Crystal record: LuZr2NbO8 (I-4)

LuZr2NbO8 was modelled from LaZr2NbO8 (I-4; itself made from HfGeO4 by substitution) by replacing La by Lu.

Method
Structure relaxed by HSE06 in our DFT code. Relaxed separately: r2SCAN (our DFT code) and the machine-learned potential SevenNet-0+D3(BJ).

Computing times, on virtual CPUs of a shared AMD EPYC server
Method | k-points | One run
HSE06 (our DFT code) | 7×7×7 | 67 s on 8 CPUs
HSE06 (VASP) | 3×3×3 | not given
r2SCAN (our DFT code) | 7×7×7 | 1.8 min on 1 CPU
r2SCAN (our DFT code, second run) | 7×7×7 | 60 s on 1 CPU
mBEEF (VASP) | 7×7×7 | not given
r2SCANh (our DFT code) | 4×4×4 | 62 s on 2 CPUs
SevenNet-0+D3(BJ) | n/a | under 1 s on 1 CPU
One run is the wall time to compute the 12-atom cell from scratch, at fixed geometry with those k-points, plus any analysis of its bands, orbitals and charges, which differs between methods. Semilocal runs correct the energies, forces and stresses of HSE06 (VASP) for a coarse k-mesh, and a single run's time leaves them out.

Properties
Property | HSE06 | r2SCAN | SevenNet-0+D3(BJ)
Band gap (eV) | 4.95 | 3.74 | n/a
Formation energy (eV/atom) | −3.381 | −3.547 | −3.288
Volume per atom (Å³) | 11.47 | 11.52 | 11.57
Harmonic-mean electron mass (m_e) | n/a | 1.977 | n/a
Harmonic-mean hole mass (m_e) | n/a | 2.03 | n/a
Highest TO phonon at Γ (cm⁻¹) | n/a | n/a | 752

In HSE06 the gap is indirect.

Stability
At 0 K, PBEsol in our DFT code finds it unstable, with imaginary vibration at the zone centre (down to 31i cm⁻¹).

Structure
The crystal is tetragonal (I-4). Its primitive cell in extended XYZ format, in Å:
12
Lattice="-2.5625 2.5625 5.2401 2.5625 -2.5625 5.2401 2.5625 2.5625 -5.2401" pbc="T T T"
O 3.98 0.977 -1.541
O -1.054 1.18 6.238
O 3.616 1.382 0.997
O -1.418 1.586 3.699
O 1.382 1.509 -0.997
O 0.977 1.145 1.541
O 1.586 1.418 6.781
O 1.18 1.054 4.243
Zr 0 0 0
Zr 0 2.563 2.62
Nb 0 0 5.24
Lu 2.563 0 2.62

Lu has 8 O at 2.23 to 2.38 Å; Zr has 8 O at 2.03 to 2.51 Å; Nb has 4 O at 1.87 Å.